Relaxed structures: BaAg5

The amount of Zn in strained BaAg5 was varied, by putting it in place of one Ag atom (6-fold site) in cells of 36, 18 and 12 atoms. In each cell the atoms and the lattice normal to the strained plane relaxed.

BaAg5 (P6/mmm), under -0.8% of biaxial strain in the (0001) plane, relaxed in PBEsol (VASP):
{"group": "P6/mmm", "cell": {"a": 5.687, "c": 4.611}, "sites": [["Ag", "2c", "1/3", "2/3", 0], ["Ag", "3g", 0, 0.5, 0.5], ["Ba", "1a", 0, 0, 0]]}

Zn substituting for Ag (6-fold site) in BaAg5 (P6/mmm), under -0.8% of biaxial strain in the (0001) plane, 3.33% Zn, relaxed in PBEsol (VASP):
{"group": "P-62m", "cell": {"a": 9.849, "c": 9.145}, "sites": [["Ag", "1b", 0, 0, 0.5], ["Ag", "2c", "1/3", "2/3", 0], ["Ag", "2d", "1/3", "2/3", 0.5], ["Ag", "3f", 0, 0.3322, 0], ["Ag", "3g", 0, 0.3314, 0.5], ["Ag", "6i", 0, 0.165, 0.2456], ["Ag", "12l", 0.1665, 0.4994, 0.2502], ["Ba", "3f", 0, 0.6658, 0], ["Ba", "3g", 0, 0.6667, 0.5], ["Zn", "1a", 0, 0, 0]]}

Zn substituting for Ag (6-fold site) in BaAg5 (P6/mmm), under -0.8% of biaxial strain in the (0001) plane, 6.67% Zn, relaxed in PBEsol (VASP):
{"group": "R32", "cell": {"a": 9.849, "c": 13.67}, "sites": [["Ag", "6c", 0, 0, 0.3316], ["Ag", "9d", 0, 0.3347, 0], ["Ag", "9e", 0, 0.1664, 0.5], ["Ag", "18f", 0.0003, 0.1659, 0.1629], ["Ba", "9d", 0, 0.6664, 0], ["Zn", "3a", 0, 0, 0]]}

Zn substituting for Ag (6-fold site) in BaAg5 (P6/mmm), under -0.8% of biaxial strain in the (0001) plane, 10% Zn, relaxed in PBEsol (VASP):
12
Lattice="2.8433 4.9247 0 -5.6865 0 0 0 0 9.1058" pbc="T T T"
Ba 0 0 0
Zn -2.843 1.642 0
Ag 0 3.283 0
Ag -2.843 0.01 2.239
Ag -4.256 2.457 2.239
Ag -1.43 2.457 2.239
Ba 0 0 4.553
Ag -2.843 1.642 4.553
Ag 0 3.283 4.553
Ag -2.843 0.01 6.867
Ag -4.256 2.457 6.867
Ag -1.43 2.457 6.867
